Relaxed structures: GaSc3N4

The amount of O in GaSc3N4 was varied, by putting it in place of one N atom (site 1 of 3) in cells of 32, 16 and 8 atoms. In each cell the atoms and the lattice relaxed.

O substituting for N (site 1 of 3) in GaSc3N4 (Pmmm), 6.25% O, relaxed in PBEsol (VASP):
{"group": "Fmmm", "cell": {"a": 8.904, "b": 12.4, "c": 12.491}, "sites": [["Ga", "8e", 0.25, 0.25, 0], ["Ga", "8f", 0.25, 0.25, 0.25], ["N", "4a", 0, 0, 0], ["N", "8c", 0, 0.25, 0.25], ["N", "8h", 0, 0.249, 0.5], ["N", "8i", 0, 0, 0.251], ["N", "32p", 0.2492, 0.1284, 0.3757], ["O", "4b", 0, 0, 0.5], ["Sc", "8d", 0.25, 0, 0.25], ["Sc", "8g", 0.2454, 0, 0], ["Sc", "16m", 0, 0.1271, 0.125], ["Sc", "16m", 0, 0.1288, 0.3731]]}

O substituting for N (site 1 of 3) in GaSc3N4 (Pmmm), 12.5% O, relaxed in PBEsol (VASP):
{"group": "Fmmm", "cell": {"a": 6.237, "b": 8.891, "c": 12.403}, "sites": [["Ga", "8c", 0, 0.25, 0.25], ["N", "4a", 0, 0, 0], ["N", "8i", 0, 0, 0.2504], ["N", "16j", 0.25, 0.25, 0.1283], ["O", "4b", 0, 0, 0.5], ["Sc", "8h", 0, 0.2453, 0], ["Sc", "16n", 0.2475, 0, 0.1286]]}

O substituting for N (site 1 of 3) in GaSc3N4 (Pmmm), 25% O, relaxed in PBEsol (VASP):
8
Lattice="3.1086 0 0 0 4.4455 0 0 0 6.1901" pbc="T T T"
Ga 0 0 0
N 0 2.223 0
N 1.554 0 1.504
Sc 1.554 2.223 1.491
Sc 0 0 3.095
O 0 2.223 3.095
N 1.554 0 4.686
Sc 1.554 2.223 4.7
